Crystal record: K2AuCl (P4/mmm)

This crystal was built from K2AuBr (P4/mmm) by replacing Br by Cl.

HSE06: hybrid DFT (VASP), gave the structure
r2SCAN: meta-GGA DFT (VASP), relaxed for itself
PET-OMAD-S: machine-learned potential, relaxed for itself
mBEEF: meta-GGA DFT (VASP), relaxed for itself

Computing times, on virtual CPUs of a shared Intel Xeon server
Method | k-points | One run
HSE06 (VASP) | 5×5×4 | 4.7 min on 6 CPUs
r2SCAN (VASP) | 6×6×5 | 64 s on 1 CPU
mBEEF (VASP) | 6×6×5 | 77 s on 1 CPU
revTPSS (VASP) | 6×6×5 | 1.7 min on 1 CPU
DD-RSH-CAM (VASP) | 4×4×3 | 5.5 min on 1 CPU
PET-OMAD-S | n/a | under 1 s on 1 CPU
One run is the wall time to compute the 4-atom cell from scratch, at fixed geometry with those k-points, plus any analysis of its bands, orbitals and charges, which differs between methods. One run of DD-RSH-CAM (VASP) leaves out the run for its permittivity. Semilocal runs correct the energies, forces and stresses of HSE06 (VASP) for a coarse k-mesh, and a single run's time leaves them out.

mBEEF is a meta-GGA that was fitted to molecules, solids and adsorption together. mBEEF typically makes a semiconductor's gap 0.5 eV too narrow.

The crystal is tetragonal (P4/mmm). Its primitive cell in extended XYZ format, in Å:
4
Lattice="4.6711 0 0 0 4.6711 0 0 0 6.6226" pbc="T T T"
K 0 0 0
K 2.336 2.336 3.311
Cl 2.336 2.336 0
Au 0 0 3.311

Property | Method and value
Band gap (eV) | HSE06 gives 3.23, r2SCAN gives 3.11, mBEEF gives 3.21
Formation energy (eV/atom) | HSE06 gives −1.097, r2SCAN gives −1.212, PET-OMAD-S gives −0.971, mBEEF gives −1.285
Volume per atom (Å³) | HSE06 gives 36.12, r2SCAN gives 34.18, PET-OMAD-S gives 33.48, mBEEF gives 35.78
Bulk modulus (GPa) | PET-OMAD-S gives 14
Harmonic-mean electron mass (m_e) | r2SCAN gives 0.431, mBEEF gives 0.476
Harmonic-mean hole mass (m_e) | r2SCAN gives 2.06, mBEEF gives 2.22
Shear modulus (GPa) | PET-OMAD-S gives 8
Debye temperature from elasticity (K) | PET-OMAD-S gives 145
Highest TO phonon at Γ (cm⁻¹) | r2SCAN gives 132, PET-OMAD-S gives 126

In HSE06 the gap is indirect. LDA in the program Quantum ESPRESSO disagrees on the volume per atom, giving 30.30 Å³. The hybrid DD-RSH-CAM in the program VASP disagrees on the band gap, giving 4.13 eV.

At 0 K, PBEsol in the program VASP finds no imaginary vibration at the zone centre.